KSnF3 (Pm-3m)

This crystal was modelled from KCrF3 (P4/mmm) by replacing Cr by Sn.

We optimised the atoms and lattice with plane-wave PBEsol in VASP, keeping the symmetry. We then ran r2SCAN (GPAW) on the result. For comparison we relaxed it with the machine-learned potential PET-OMat-S.

Computing times, on virtual CPUs of a shared server
Method | k-points | One run
PBEsol (VASP) | 10×10×10 | not given
r2SCAN (GPAW) | 10×10×10 | 4.1 min on 4 CPUs
PET-OMat-S | n/a | under 1 s on 1 CPU
One run is the wall time to compute the 5-atom cell from scratch, at fixed geometry with those k-points, plus any analysis of its bands, orbitals and charges, which differs between methods.

A machine-learned potential finds that this structure, once disturbed, distorts and gains at least 94 meV per atom.

{"space_group": "Pm-3m (No. 221)", "abc_angstrom": [4.649, 4.649, 4.649], "angles": [90, 90, 90], "sites": [["F", "3d", 0, 0, 0.5], ["K", "1b", 0.5, 0.5, 0.5], ["Sn", "1a", 0, 0, 0]]}

Sn has 6 F at 2.32 Å.

Property | Method and value
Band gap (eV) | PBEsol gives 1.49, r2SCAN gives 1.78
Formation energy (eV/atom) | PBEsol gives −2.389
Volume per atom (Å³) | PBEsol gives 20.10, PET-OMat-S gives 21.13
Bulk modulus (GPa) | PBEsol gives 47, PET-OMat-S gives 43
Harmonic-mean hole mass (m_e) | PBEsol gives 0.21
Shear modulus (GPa) | PBEsol gives 14, PET-OMat-S gives 14
Debye temperature from elasticity (K) | PBEsol gives 246, PET-OMat-S gives 249
Highest TO phonon at Γ (cm⁻¹) | PBEsol gives 137, PET-OMat-S gives 123

In PBEsol the gap is direct; the valence edge is mainly F p and Sn s; the conduction edge is mainly Sn p.

At 0 K, PBEsol finds it unstable, with imaginary vibration at the zone centre (down to 166i cm⁻¹).